Relaxed structures: CuAuSn

Biaxial strain was applied to CuAuSn in the (001) plane. Positive strain is tensile. The atoms and the rest of the lattice relaxed, so that the only stress is the imposed one.

CuAuSn (I4/mmm), relaxed in LDA (VASP):
{"group": "I4/mmm", "cell": {"a": 4.047, "c": 12.673}, "sites": [["Au", "4e", 0, 0, 0.1299], ["Cu", "4c", 0, 0.5, 0], ["Sn", "4e", 0, 0, 0.3441]]}

CuAuSn (I4/mmm), relaxed in r2SCAN+SOC (our DFT code):
{"group": "I4/mmm", "cell": {"a": 4.104, "c": 12.806}, "sites": [["Au", "4e", 0, 0, 0.1304], ["Cu", "4c", 0, 0.5, 0], ["Sn", "4e", 0, 0, 0.3443]]}

CuAuSn (I4/mmm), relaxed in HSE06 (our DFT code):
{"group": "I4/mmm", "cell": {"a": 4.115, "c": 12.939}, "sites": [["Au", "4e", 0, 0, 0.131], ["Cu", "4c", 0, 0.5, 0], ["Sn", "4e", 0, 0, 0.3432]]}

CuAuSn (I4/mmm), relaxed in HSE12s (our DFT code):
{"group": "I4/mmm", "cell": {"a": 4.115, "c": 12.984}, "sites": [["Au", "4e", 0, 0, 0.1313], ["Cu", "4c", 0, 0.5, 0], ["Sn", "4e", 0, 0, 0.3426]]}

CuAuSn (I4/mmm), +1% biaxial strain in the (001) plane, relaxed in r2SCAN (our DFT code):
{"group": "I4/mmm", "cell": {"a": 4.161, "c": 12.644}, "sites": [["Au", "4e", 0, 0, 0.1302], ["Cu", "4c", 0, 0.5, 0], ["Sn", "4e", 0, 0, 0.347]]}

CuAuSn (I4/mmm), +1% biaxial strain in the (001) plane, relaxed in PBEsol (our DFT code):
{"group": "I4/mmm", "cell": {"a": 4.122, "c": 12.634}, "sites": [["Au", "4e", 0, 0, 0.1297], ["Cu", "4c", 0, 0.5, 0], ["Sn", "4e", 0, 0, 0.3457]]}

CuAuSn (I4/mmm), +1% biaxial strain in the (001) plane, relaxed in LDA (VASP):
{"group": "I4/mmm", "cell": {"a": 4.088, "c": 12.528}, "sites": [["Au", "4e", 0, 0, 0.1294], ["Cu", "4c", 0, 0.5, 0], ["Sn", "4e", 0, 0, 0.3456]]}

CuAuSn (I4/mmm), +1% biaxial strain in the (001) plane, relaxed in r2SCAN+SOC (our DFT code):
{"group": "I4/mmm", "cell": {"a": 4.145, "c": 12.67}, "sites": [["Au", "4e", 0, 0, 0.1298], ["Cu", "4c", 0, 0.5, 0], ["Sn", "4e", 0, 0, 0.3455]]}

CuAuSn (I4/mmm), +1% biaxial strain in the (001) plane, relaxed in HSE06 (our DFT code):
{"group": "I4/mmm", "cell": {"a": 4.156, "c": 12.841}, "sites": [["Au", "4e", 0, 0, 0.1304], ["Cu", "4c", 0, 0.5, 0], ["Sn", "4e", 0, 0, 0.3439]]}

CuAuSn (I4/mmm), +1% biaxial strain in the (001) plane, relaxed in HSE12s (our DFT code):
{"group": "I4/mmm", "cell": {"a": 4.156, "c": 12.885}, "sites": [["Au", "4e", 0, 0, 0.1307], ["Cu", "4c", 0, 0.5, 0], ["Sn", "4e", 0, 0, 0.3434]]}

CuAuSn (I4/mmm), +2% biaxial strain in the (001) plane, relaxed in r2SCAN (our DFT code):
{"group": "I4/mmm", "cell": {"a": 4.203, "c": 12.525}, "sites": [["Au", "4e", 0, 0, 0.1294], ["Cu", "4c", 0, 0.5, 0], ["Sn", "4e", 0, 0, 0.3479]]}

CuAuSn (I4/mmm), +2% biaxial strain in the (001) plane, relaxed in PBEsol (our DFT code):
{"group": "I4/mmm", "cell": {"a": 4.163, "c": 12.502}, "sites": [["Au", "4e", 0, 0, 0.1289], ["Cu", "4c", 0, 0.5, 0], ["Sn", "4e", 0, 0, 0.3468]]}

CuAuSn (I4/mmm), +2% biaxial strain in the (001) plane, relaxed in LDA (VASP):
{"group": "I4/mmm", "cell": {"a": 4.128, "c": 12.394}, "sites": [["Au", "4e", 0, 0, 0.1287], ["Cu", "4c", 0, 0.5, 0], ["Sn", "4e", 0, 0, 0.3468]]}

CuAuSn (I4/mmm), +2% biaxial strain in the (001) plane, relaxed in r2SCAN+SOC (our DFT code):
{"group": "I4/mmm", "cell": {"a": 4.187, "c": 12.538}, "sites": [["Au", "4e", 0, 0, 0.129], ["Cu", "4c", 0, 0.5, 0], ["Sn", "4e", 0, 0, 0.3466]]}

CuAuSn (I4/mmm), +2% biaxial strain in the (001) plane, relaxed in HSE06 (our DFT code):
{"group": "I4/mmm", "cell": {"a": 4.197, "c": 12.746}, "sites": [["Au", "4e", 0, 0, 0.1296], ["Cu", "4c", 0, 0.5, 0], ["Sn", "4e", 0, 0, 0.3446]]}

CuAuSn (I4/mmm), +2% biaxial strain in the (001) plane, relaxed in HSE12s (our DFT code):
{"group": "I4/mmm", "cell": {"a": 4.197, "c": 12.789}, "sites": [["Au", "4e", 0, 0, 0.1299], ["Cu", "4c", 0, 0.5, 0], ["Sn", "4e", 0, 0, 0.344]]}

CuAuSn (I4/mmm), +3% biaxial strain in the (001) plane, relaxed in r2SCAN (our DFT code):
{"group": "I4/mmm", "cell": {"a": 4.244, "c": 12.383}, "sites": [["Au", "4e", 0, 0, 0.1283], ["Cu", "4c", 0, 0.5, 0], ["Sn", "4e", 0, 0, 0.3489]]}

CuAuSn (I4/mmm), +3% biaxial strain in the (001) plane, relaxed in PBEsol (our DFT code):
{"group": "I4/mmm", "cell": {"a": 4.204, "c": 12.378}, "sites": [["Au", "4e", 0, 0, 0.1279], ["Cu", "4c", 0, 0.5, 0], ["Sn", "4e", 0, 0, 0.3476]]}

CuAuSn (I4/mmm), +3% biaxial strain in the (001) plane, relaxed in LDA (VASP):
{"group": "I4/mmm", "cell": {"a": 4.169, "c": 12.271}, "sites": [["Au", "4e", 0, 0, 0.1277], ["Cu", "4c", 0, 0.5, 0], ["Sn", "4e", 0, 0, 0.3476]]}

CuAuSn (I4/mmm), +3% biaxial strain in the (001) plane, relaxed in r2SCAN+SOC (our DFT code):
{"group": "I4/mmm", "cell": {"a": 4.228, "c": 12.404}, "sites": [["Au", "4e", 0, 0, 0.1279], ["Cu", "4c", 0, 0.5, 0], ["Sn", "4e", 0, 0, 0.3475]]}

CuAuSn (I4/mmm), +3% biaxial strain in the (001) plane, relaxed in HSE06 (our DFT code):
{"group": "I4/mmm", "cell": {"a": 4.239, "c": 12.606}, "sites": [["Au", "4e", 0, 0, 0.1286], ["Cu", "4c", 0, 0.5, 0], ["Sn", "4e", 0, 0, 0.3455]]}

CuAuSn (I4/mmm), +3% biaxial strain in the (001) plane, relaxed in HSE12s (our DFT code):
{"group": "I4/mmm", "cell": {"a": 4.239, "c": 12.651}, "sites": [["Au", "4e", 0, 0, 0.1288], ["Cu", "4c", 0, 0.5, 0], ["Sn", "4e", 0, 0, 0.3449]]}

CuAuSn (I4/mmm), +3% biaxial strain in the (001) plane, other dimensions held, relaxed in r2SCAN (our DFT code):
{"group": "I4/mmm", "cell": {"a": 4.244, "c": 12.792}, "sites": [["Au", "4e", 0, 0, 0.1283], ["Cu", "4c", 0, 0.5, 0], ["Sn", "4e", 0, 0, 0.347]]}

CuAuSn (I4/mmm), +3% biaxial strain in the (001) plane, other dimensions held, relaxed in PBEsol (our DFT code):
{"group": "I4/mmm", "cell": {"a": 4.204, "c": 12.78}, "sites": [["Au", "4e", 0, 0, 0.1276], ["Cu", "4c", 0, 0.5, 0], ["Sn", "4e", 0, 0, 0.3457]]}

CuAuSn (I4/mmm), +3% biaxial strain in the (001) plane, other dimensions held, relaxed in LDA (VASP):
{"group": "I4/mmm", "cell": {"a": 4.169, "c": 12.672}, "sites": [["Au", "4e", 0, 0, 0.1273], ["Cu", "4c", 0, 0.5, 0], ["Sn", "4e", 0, 0, 0.3456]]}

CuAuSn (I4/mmm), +3% biaxial strain in the (001) plane, other dimensions held, relaxed in r2SCAN+SOC (our DFT code):
{"group": "I4/mmm", "cell": {"a": 4.228, "c": 12.804}, "sites": [["Au", "4e", 0, 0, 0.1279], ["Cu", "4c", 0, 0.5, 0], ["Sn", "4e", 0, 0, 0.3456]]}

CuAuSn (I4/mmm), +3% biaxial strain in the (001) plane, other dimensions held, relaxed in HSE06 (our DFT code):
{"group": "I4/mmm", "cell": {"a": 4.239, "c": 12.935}, "sites": [["Au", "4e", 0, 0, 0.1288], ["Cu", "4c", 0, 0.5, 0], ["Sn", "4e", 0, 0, 0.3437]]}

CuAuSn (I4/mmm), +3% biaxial strain in the (001) plane, other dimensions held, relaxed in HSE12s (our DFT code):
{"group": "I4/mmm", "cell": {"a": 4.239, "c": 12.984}, "sites": [["Au", "4e", 0, 0, 0.1292], ["Cu", "4c", 0, 0.5, 0], ["Sn", "4e", 0, 0, 0.3431]]}
